Relaxed structures: K2Te

Films of K2Te with (111) faces were cut to different thicknesses. Each has the bulk's composition, and bare surfaces. The in-plane lattice was held at the bulk's, and all atoms relaxed.

The (111) surface of K2Te (Fm-3m), 4.8 Å film, relaxed in r2SCAN (VASP):
3
Lattice="5.7885 0 0 -2.8943 5.013 0 0 0 15.3778" pbc="T T F"
K 0 0 6.544
Te 0 3.342 7.689
K 2.894 1.671 8.834

The (111) surface of K2Te (Fm-3m), 4.8 Å film, relaxed in PBE (GPAW):
3
Lattice="5.8026 0 0 -2.9013 5.0252 0 0 0 15.3778" pbc="T T F"
K 0 0 6.549
Te 0 3.35 7.689
K 2.901 1.675 8.829

The (111) surface of K2Te (Fm-3m), 9.5 Å film, relaxed in r2SCAN (VASP):
6
Lattice="5.7885 0 0 -2.8943 5.013 0 0 0 20.1334" pbc="T T F"
K 0 0 6.583
Te 0 3.342 7.674
K 2.894 1.671 8.907
K 0 3.342 11.227
Te 2.894 1.671 12.459
K 0 0 13.551

The (111) surface of K2Te (Fm-3m), 9.5 Å film, relaxed in PBE (GPAW):
6
Lattice="5.8026 0 0 -2.9013 5.0252 0 0 0 20.1334" pbc="T T F"
K 0 0 6.573
Te 0 3.35 7.657
K 2.901 1.675 8.903
K 0 3.35 11.23
Te 2.901 1.675 12.477
K 0 0 13.561

The (111) surface of K2Te (Fm-3m), 14.3 Å film, relaxed in r2SCAN (VASP):
9
Lattice="5.7885 0 0 -2.8943 5.013 0 0 0 24.889" pbc="T T F"
K 0 0 6.597
Te 0 3.342 7.688
K 2.894 1.671 8.911
K 0 3.342 11.251
Te 2.894 1.671 12.444
K 0 0 13.638
K 2.894 1.671 15.978
Te 0 0 17.201
K 0 3.342 18.292

The (111) surface of K2Te (Fm-3m), 14.3 Å film, relaxed in PBE (GPAW):
9
Lattice="5.8026 0 0 -2.9013 5.0252 0 0 0 24.889" pbc="T T F"
K 0 0 6.57
Te 0 3.35 7.656
K 2.901 1.675 8.891
K 0 3.35 11.241
Te 2.901 1.675 12.444
K 0 0 13.648
K 2.901 1.675 15.998
Te 0 0 17.233
K 0 3.35 18.318

The (111) surface of K2Te (Fm-3m), 19.0 Å film, relaxed in r2SCAN (VASP):
12
Lattice="5.7885 0 0 -2.8943 5.013 0 0 0 29.6446" pbc="T T F"
K 0 0 6.601
Te 0 3.342 7.695
K 2.894 1.671 8.92
K 0 3.342 11.261
Te 2.894 1.671 12.457
K 0 0 13.639
K 2.894 1.671 16.005
Te 0 0 17.188
K 0 3.342 18.384
K 0 0 20.725
Te 0 3.342 21.949
K 2.894 1.671 23.043

The (111) surface of K2Te (Fm-3m), 19.0 Å film, relaxed in PBE (GPAW):
12
Lattice="5.8026 0 0 -2.9013 5.0252 0 0 0 29.6446" pbc="T T F"
K 0 0 6.569
Te 0 3.35 7.654
K 2.901 1.675 8.889
K 0 3.35 11.239
Te 2.901 1.675 12.443
K 0 0 13.636
K 2.901 1.675 16.009
Te 0 0 17.202
K 0 3.35 18.405
K 0 0 20.755
Te 0 3.35 21.991
K 2.901 1.675 23.076
